Relaxed structures: In3NAs2

Films of In3NAs2 with (100) faces were cut to different thicknesses. Each has the bulk's composition, and bare surfaces. Indices refer to the conventional cell of the ordered crystal (Imm2). The in-plane lattice was held at the bulk's, and all atoms relaxed.

The (100) surface of In3NAs2 (Imm2), 4.0 Å film, relaxed in PBEsol (VASP):
12
Lattice="5.656 0 0 0 12.2318 0 0 0 15.0138" pbc="T T F"
As 3.043 2.225 5.929
As 3.043 10.007 5.929
In 4.119 0 6.804
N 3.086 6.116 7.189
In 3.96 4.228 7.367
In 3.96 8.004 7.367
In 1.132 1.888 7.647
In 1.132 10.344 7.647
N 0.259 0 7.825
In 1.291 6.116 8.209
As 0.215 3.891 9.085
As 0.215 8.341 9.085

The (100) surface of In3NAs2 (Imm2), 6.0 Å film, relaxed in PBEsol (VASP):
18
Lattice="5.656 0 0 0 12.2318 0 0 0 17.0276" pbc="T T F"
As 2.817 1.941 6.116
As 2.817 10.291 6.116
N 2.909 6.116 6.688
In 3.836 4.261 6.762
In 3.836 7.971 6.762
In 4.419 0 6.895
N 0.225 0 8.514
In 1.573 1.768 8.514
As 0.156 4.013 8.514
In 1.71 6.116 8.514
As 0.156 8.219 8.514
In 1.573 10.464 8.514
In 4.419 0 10.132
In 3.836 4.261 10.265
N 2.909 6.116 10.34
In 3.836 7.971 10.265
As 2.817 1.941 10.911
As 2.817 10.291 10.911

The (100) surface of In3NAs2 (Imm2), 8.1 Å film, relaxed in PBEsol (VASP):
24
Lattice="5.656 0 0 0 12.2318 0 0 0 19.0414" pbc="T T F"
As 2.805 1.993 6.039
As 2.805 10.239 6.039
N 2.929 6.116 6.844
In 3.831 4.247 6.884
In 3.831 7.984 6.884
In 4.248 0 6.981
In 1.401 1.787 8.306
In 1.401 10.445 8.306
N 0.135 0 8.469
As 0.136 4.083 8.585
In 1.794 6.116 8.64
As 0.136 8.149 8.585
In 4.622 0 10.401
As 2.964 2.033 10.456
As 2.964 10.199 10.456
N 2.963 6.116 10.572
In 4.229 4.329 10.736
In 4.229 7.903 10.736
In 1.42 6.116 12.061
N 0.101 0 12.197
In 1.003 1.869 12.157
In 1.003 10.363 12.157
As 5.633 4.123 13.002
As 5.633 8.109 13.002
